Relaxed structures: ZnCdGeSiO6

In ZnCdGeSiO6, one Cd atom in 4 was replaced by Al, Cu or Ga. All runs used one cell of 40 atoms, in which the atoms and the lattice relaxed.

Al substituting for Cd in ZnCdGeSiO6 (R3), 1 in 4, relaxed in r2SCAN (VASP):
{"group": "R3", "cell": {"a": 9.892, "c": 14.276}, "sites": [["Al", "3a", 0, 0, 0.6361], ["Cd", "9b", 0.0036, 0.5041, 0.6353], ["Ge", "3a", 0, 0, 0.8356], ["Ge", "9b", 0.1668, 0.3368, 0.177], ["O", "9b", 0.0032, 0.6903, 0.4347], ["O", "9b", 0.0046, 0.1878, 0.4264], ["O", "9b", 0.0097, 0.8338, 0.5768], ["O", "9b", 0.0151, 0.162, 0.0958], ["O", "9b", 0.0152, 0.3165, 0.5667], ["O", "9b", 0.028, 0.8706, 0.2403], ["O", "9b", 0.1631, 0.0214, 0.7484], ["O", "9b", 0.1815, 0.1409, 0.8993], ["Si", "3a", 0, 0, 0.1615], ["Si", "9b", 0.0021, 0.4976, 0.158], ["Zn", "3a", 0, 0, 0.3698], ["Zn", "9b", 0.1649, 0.8297, 0.7069]]}

Al substituting for Cd in ZnCdGeSiO6 (R3), 1 in 4, relaxed in PBEsol (VASP):
{"group": "R3", "cell": {"a": 9.914, "c": 14.229}, "sites": [["Al", "3a", 0, 0, 0.6372], ["Cd", "9b", 0.0033, 0.5042, 0.6345], ["Ge", "3a", 0, 0, 0.8366], ["Ge", "9b", 0.1668, 0.3365, 0.1768], ["O", "9b", 0.0031, 0.6895, 0.4338], ["O", "9b", 0.0042, 0.1876, 0.4258], ["O", "9b", 0.0109, 0.8339, 0.5764], ["O", "9b", 0.0149, 0.3162, 0.5677], ["O", "9b", 0.0154, 0.1623, 0.095], ["O", "9b", 0.0274, 0.8705, 0.2406], ["O", "9b", 0.163, 0.0217, 0.7482], ["O", "9b", 0.182, 0.141, 0.9006], ["Si", "3a", 0, 0, 0.1611], ["Si", "9b", 0.003, 0.4986, 0.1584], ["Zn", "3a", 0, 0, 0.3699], ["Zn", "9b", 0.1656, 0.8307, 0.7072]]}

Cu substituting for Cd in ZnCdGeSiO6 (R3), 1 in 4, spin-polarized, relaxed in r2SCAN (VASP):
{"group": "R3", "cell": {"a": 9.862, "c": 14.27}, "sites": [["Cd", "9b", 0.0021, 0.5019, 0.6346], ["Cu", "3a", 0, 0, 0.6298], ["Ge", "3a", 0, 0, 0.8356], ["Ge", "9b", 0.1667, 0.335, 0.1755], ["O", "9b", 0.0026, 0.6866, 0.431], ["O", "9b", 0.0034, 0.1861, 0.4276], ["O", "9b", 0.012, 0.8192, 0.5733], ["O", "9b", 0.013, 0.3106, 0.5702], ["O", "9b", 0.0135, 0.1629, 0.0954], ["O", "9b", 0.0271, 0.8711, 0.2391], ["O", "9b", 0.1697, 0.0218, 0.7575], ["O", "9b", 0.1797, 0.141, 0.9026], ["Si", "3a", 0, 0, 0.1601], ["Si", "9b", 0.0013, 0.4995, 0.1598], ["Zn", "3a", 0, 0, 0.3701], ["Zn", "9b", 0.0049, 0.5034, 0.3684]]}

Cu substituting for Cd in ZnCdGeSiO6 (R3), 1 in 4, spin-polarized, relaxed in PBEsol (VASP):
{"group": "R3", "cell": {"a": 9.882, "c": 14.241}, "sites": [["Cd", "9b", 0.0022, 0.5021, 0.634], ["Cu", "3a", 0, 0, 0.6296], ["Ge", "3a", 0, 0, 0.8356], ["Ge", "9b", 0.1668, 0.3351, 0.1756], ["O", "9b", 0.0025, 0.6864, 0.4304], ["O", "9b", 0.0031, 0.1861, 0.427], ["O", "9b", 0.0124, 0.8199, 0.5735], ["O", "9b", 0.0131, 0.3109, 0.5707], ["O", "9b", 0.0139, 0.1632, 0.0948], ["O", "9b", 0.0265, 0.8708, 0.2394], ["O", "9b", 0.1697, 0.022, 0.757], ["O", "9b", 0.1799, 0.1412, 0.9031], ["Si", "3a", 0, 0, 0.1599], ["Si", "9b", 0.0016, 0.4997, 0.1598], ["Zn", "3a", 0, 0, 0.3707], ["Zn", "9b", 0.0047, 0.503, 0.3695]]}

Ga substituting for Cd in ZnCdGeSiO6 (R3), 1 in 4, relaxed in r2SCAN (VASP):
{"group": "R3", "cell": {"a": 9.886, "c": 14.45}, "sites": [["Cd", "9b", 0.0023, 0.501, 0.634], ["Ga", "3a", 0, 0, 0.6222], ["Ge", "3a", 0, 0, 0.837], ["Ge", "9b", 0.0002, 0.4993, 0.8401], ["O", "9b", 0.0032, 0.1865, 0.4272], ["O", "9b", 0.004, 0.6875, 0.4316], ["O", "9b", 0.0102, 0.8215, 0.5709], ["O", "9b", 0.0112, 0.3083, 0.5696], ["O", "9b", 0.0151, 0.1624, 0.0955], ["O", "9b", 0.026, 0.87, 0.2379], ["O", "9b", 0.1706, 0.0199, 0.7607], ["O", "9b", 0.1812, 0.1413, 0.9034], ["Si", "3a", 0, 0, 0.1611], ["Si", "9b", 0.0004, 0.4974, 0.1599], ["Zn", "3a", 0, 0, 0.3701], ["Zn", "9b", 0.0017, 0.5013, 0.3724]]}

Ga substituting for Cd in ZnCdGeSiO6 (R3), 1 in 4, relaxed in PBEsol (VASP):
{"group": "R3", "cell": {"a": 9.913, "c": 14.376}, "sites": [["Cd", "9b", 0.0025, 0.5016, 0.6335], ["Ga", "3a", 0, 0, 0.6246], ["Ge", "3a", 0, 0, 0.837], ["Ge", "9b", 0.1656, 0.3334, 0.1739], ["O", "9b", 0.0032, 0.1863, 0.4268], ["O", "9b", 0.0036, 0.6878, 0.4314], ["O", "9b", 0.0108, 0.8226, 0.5726], ["O", "9b", 0.0119, 0.3098, 0.5699], ["O", "9b", 0.0152, 0.1625, 0.0949], ["O", "9b", 0.0257, 0.8701, 0.2387], ["O", "9b", 0.1694, 0.0206, 0.7581], ["O", "9b", 0.1814, 0.1414, 0.9034], ["Si", "3a", 0, 0, 0.1608], ["Si", "9b", 0.0011, 0.4979, 0.1597], ["Zn", "3a", 0, 0, 0.3696], ["Zn", "9b", 0.0012, 0.5017, 0.3731]]}
